Relaxed structures: ZrSiC2

Films of ZrSiC2 with (11-20) faces were cut to different thicknesses. Each has the bulk's composition, and bare surfaces. Indices refer to the conventional cell of the ordered crystal (R3m). The in-plane lattice was held at the bulk's, and all atoms relaxed.

The (11-20) surface of ZrSiC2 (R3m), 5.0 Å film, relaxed in PBE (GPAW):
12
Lattice="5.9685 -0.0022 0 -1.839 5.4389 0 0 0 16.3131" pbc="T T F"
C 4.884 2.688 6.448
Zr -0.939 4.824 6.352
C 2.904 0.064 6.71
Si 3.308 1.875 6.871
Zr 0.135 2.102 8.157
C 2.251 2.83 8.157
Si 2.124 4.767 8.157
C 3.969 5.379 8.157
Si 3.308 1.875 9.442
C 2.904 0.064 9.603
C 4.884 2.688 9.866
Zr -0.939 4.824 9.961

The (11-20) surface of ZrSiC2 (R3m), 6.6 Å film, relaxed in PBE (GPAW):
16
Lattice="5.9685 -0.0022 0 -1.839 5.4389 0 0 0 17.9696" pbc="T T F"
Zr -0.938 4.798 6.313
C 4.875 2.67 6.469
C 2.85 0.077 6.831
Si 3.302 1.885 6.976
Zr 0.124 2.079 8.15
Si 2.156 4.761 8.144
C 3.965 5.379 8.054
C 2.248 2.816 8.18
C 3.167 0.096 9.789
Si 3.076 2.042 9.825
Zr -0.796 4.799 9.82
C 4.884 2.66 9.915
Si 2.383 4.605 10.994
C 1.931 2.797 11.139
C 3.956 5.389 11.501
Zr -0.018 2.078 11.656

The (11-20) surface of ZrSiC2 (R3m), 8.3 Å film, relaxed in PBE (GPAW):
20
Lattice="5.9685 -0.0022 0 -1.839 5.4389 0 0 0 19.6261" pbc="T T F"
Zr -0.967 4.79 6.305
C 4.79 2.66 6.411
C 2.811 0.043 6.877
Si 3.26 1.859 6.994
Zr 0.131 2.084 8.032
C 3.962 5.384 8.053
C 2.246 2.814 8.25
Si 2.159 4.771 8.215
C 3.231 0.07 9.813
Si 3.164 2.053 9.813
C 4.989 2.682 9.813
Zr -0.793 4.829 9.813
C 2.246 2.814 11.376
Si 2.159 4.771 11.411
Zr 0.131 2.084 11.594
C 3.962 5.384 11.573
Si 3.26 1.859 12.632
C 2.811 0.043 12.749
C 4.79 2.66 13.215
Zr -0.967 4.79 13.322

The (11-20) surface of ZrSiC2 (R3m), 9.9 Å film, relaxed in PBE (GPAW):
24
Lattice="5.9685 -0.0022 0 -1.839 5.4389 0 0 0 21.2826" pbc="T T F"
Zr -1.008 4.769 6.289
C 4.727 2.65 6.413
C 2.733 0.026 6.979
Si 3.214 1.847 7.045
Zr 0.122 2.071 8.001
C 3.896 5.382 7.997
C 2.229 2.802 8.312
Si 2.137 4.756 8.27
Zr -0.749 4.832 9.686
C 5.038 2.689 9.803
C 3.25 0.087 9.885
Si 3.205 2.066 9.874
C 2.331 2.807 11.398
Si 2.285 4.786 11.408
C 4.118 5.409 11.48
Zr 0.17 2.113 11.596
C 3.148 0.083 12.971
Si 3.056 2.037 13.013
C 4.815 2.662 13.286
Zr -0.798 4.79 13.282
Si 2.295 4.566 14.237
C 1.814 2.745 14.304
C 3.808 5.369 14.87
Zr -0.089 2.05 14.994
